Computed properties of PbNb2O6 (Pmma)

This crystal was modelled from BaNb2O6 (Pmma) by replacing Ba by Pb.

How was it computed?
r2SCAN: meta-GGA DFT (VASP), gave the structure
HSE06: hybrid DFT (VASP), at the r2SCAN geometry
PBEsol: plane-wave DFT (VASP), relaxed for itself

Computing times, on virtual CPUs of a shared AMD EPYC server
Method | k-points | One run
r2SCAN (VASP) | 2×6×4 | 3.2 min on 6 CPUs
PBEsol (VASP) | 2×6×4 | 2.9 min on 4 CPUs
r2SCAN (VASP, second run) | 2×6×4 | 3.7 min on 8 CPUs
HSE06 (VASP) | 1×3×2 | 3.1 min on 16 CPUs
M06-SX (VASP) | 1×3×2 | 3.4 min on 16 CPUs
HSE06+BSE (VASP) | 3×7×4 | 77 min on 16 CPUs
One run is the wall time to compute the 18-atom cell from scratch, at fixed geometry with those k-points, plus any analysis of its bands, orbitals and charges, which differs between methods. The time of a method with +BSE in its name includes its semilocal bands and screening, but not the run whose gap it borrows.

A machine-learned potential finds that this structure, once disturbed, distorts and gains at least 19 meV per atom. Spin-orbit coupling is left out of the properties listed below, though the crystal holds Pb. Optical values are for the mean permittivity over polarisations, from direct transitions, broadened by 0.1 eV or more, and lack excitons, local fields and phonons. They have a k-mesh of their own (4×10×6), which can leave them a few per cent off. For HSE06 they come from the transitions of r2SCAN, all moved by the difference between the direct gaps, which can jump by a few tenths of an eV where that gap changes its k-point or its bands. The onset of absorption is not the band gap. In tests on known crystals, it was typically 23% too low in PBEsol and 8% too low in r2SCAN, but 9% too high with the hybrid HSE06.

What does the calculation predict?
Property | Method and value
Band gap (eV) | r2SCAN gives 2.12, HSE06 gives 2.92, PBEsol gives 1.69
Formation energy (eV/atom) | r2SCAN gives −2.608, PBEsol gives −2.435
Volume per atom (Å³) | r2SCAN gives 14.29, PBEsol gives 14.22
Onset of strong absorption (10 per μm), in eV | r2SCAN gives 3.26, HSE06 gives 4.01, PBEsol gives 2.83

In r2SCAN the gap is indirect; the valence edge is mainly O p; the conduction edge is mainly Nb d. The machine-learned potential MACE-MPA-0 has no result, as it relaxes the crystal to another structure. Excitons were added by the Bethe-Salpeter equation (HSE06+BSE, in VASP), on r2SCAN bands moved rigidly to the gap of HSE06. In tests, such excitons' binding energies lay 10 to 90% above those of published calculations. The ions are held still. In a polar crystal their screening weakens the real binding, at times severalfold if it is well under 1 eV. The equation's k-mesh and limited bands can put its refractive index 5% off, or 10% near the absorption edge. HSE06's gap is often 1 to 3 eV too narrow in a wide-gap crystal, and about 1 eV in a thin film, which puts the excitons too low by as much, and an index up to 15% too high. In HSE06+BSE, the lowest direct exciton's binding energy is 0.39 eV and the mean refractive index at 589 nm is 2.60. The binding energy counts from the smallest direct gap, and that exciton is dark or weak.

Where are the atoms?
The crystal is orthorhombic (Pmma). Its primitive cell in extended XYZ format, in Å:
18
Lattice="10.3691 0 0 0 3.8797 0 0 0 6.392" pbc="T T T"
O 0 1.94 0
O 5.185 1.94 0
O 2.592 1.94 5.164
O 7.777 1.94 1.228
O 0.724 0 4.498
O 9.645 0 1.894
O 4.46 0 4.498
O 5.909 0 1.894
O 1.183 1.94 2.594
O 9.186 1.94 3.798
O 4.002 1.94 2.594
O 6.367 1.94 3.798
Nb 0.744 1.94 4.623
Nb 9.625 1.94 1.769
Nb 4.441 1.94 4.623
Nb 5.928 1.94 1.769
Pb 2.592 0 1.834
Pb 7.777 0 4.558